Relaxed structures: K3Cu3P2

One point defect at a time was put into K3Cu3P2: Cu-on-P antisite; K vacancy (14-fold site). The perfect cell has 32 atoms. Its lattice was held, and the atoms relaxed.

A neutral Cu-on-P antisite in K3Cu3P2 (R-3m), 32-atom cell, relaxed in r2SCAN (VASP):
{"group": "R3m", "cell": {"a": 11.328, "c": 19.951}, "sites": [["Cu", "3a", 0, 0, 0.7536], ["Cu", "9b", 0.0833, 0.1666, 0.1653], ["Cu", "9b", 0.1416, 0.0708, 0.8538], ["Cu", "18c", 0.0848, 0.4165, 0.1633], ["K", "3a", 0, 0, 0.0105], ["K", "3a", 0, 0, 0.4059], ["K", "3a", 0, 0, 0.5843], ["K", "9b", 0.0004, 0.5002, 0.9934], ["K", "9b", 0.0103, 0.5052, 0.4094], ["K", "9b", 0.1677, 0.3353, 0.9259], ["P", "3a", 0, 0, 0.2416], ["P", "9b", 0.0034, 0.5017, 0.754], ["P", "9b", 0.0071, 0.5036, 0.2395]]}

A neutral Cu-on-P antisite in K3Cu3P2 (R-3m), 32-atom cell, relaxed in PBEsol (VASP):
{"group": "R3m", "cell": {"a": 11.221, "c": 19.822}, "sites": [["Cu", "3a", 0, 0, 0.7519], ["Cu", "9b", 0.0832, 0.1663, 0.1653], ["Cu", "9b", 0.1433, 0.0716, 0.8521], ["Cu", "18c", 0.0842, 0.4164, 0.1636], ["K", "3a", 0, 0, 0.0094], ["K", "3a", 0, 0, 0.4061], ["K", "3a", 0, 0, 0.584], ["K", "9b", 0.0002, 0.5001, 0.9938], ["K", "9b", 0.0096, 0.5048, 0.4099], ["K", "9b", 0.1677, 0.3354, 0.9259], ["P", "3a", 0, 0, 0.2428], ["P", "9b", 0.003, 0.5015, 0.7533], ["P", "9b", 0.0069, 0.5034, 0.2411]]}

A neutral K vacancy (14-fold site) in K3Cu3P2 (R-3m), 32-atom cell, relaxed in r2SCAN (VASP):
{"group": "R3m", "cell": {"a": 11.328, "c": 19.951}, "sites": [["Cu", "9b", 0.0808, 0.1616, 0.6678], ["Cu", "9b", 0.1618, 0.0809, 0.3344], ["Cu", "18c", 0.0078, 0.2529, 0.9991], ["K", "3a", 0, 0, 0.4986], ["K", "3a", 0, 0, 0.9096], ["K", "9b", 0.1676, 0.3352, 0.2441], ["K", "9b", 0.1698, 0.3395, 0.4309], ["K", "9b", 0.1963, 0.3926, 0.8183], ["P", "3a", 0, 0, 0.2557], ["P", "3a", 0, 0, 0.7462], ["P", "9b", 0.0013, 0.5006, 0.2616], ["P", "9b", 0.1702, 0.3403, 0.0774]]}

A neutral K vacancy (14-fold site) in K3Cu3P2 (R-3m), 32-atom cell, relaxed in PBEsol (VASP):
{"group": "R3m", "cell": {"a": 11.221, "c": 19.822}, "sites": [["Cu", "9b", 0.0812, 0.1623, 0.668], ["Cu", "9b", 0.1627, 0.0814, 0.3344], ["Cu", "18c", 0.007, 0.2528, 0.9992], ["K", "3a", 0, 0, 0.4987], ["K", "3a", 0, 0, 0.9097], ["K", "9b", 0.1676, 0.3352, 0.2445], ["K", "9b", 0.1696, 0.3393, 0.4303], ["K", "9b", 0.1964, 0.3928, 0.8184], ["P", "3a", 0, 0, 0.2551], ["P", "3a", 0, 0, 0.7471], ["P", "9b", 0.0015, 0.5007, 0.2602], ["P", "9b", 0.1696, 0.3392, 0.0785]]}
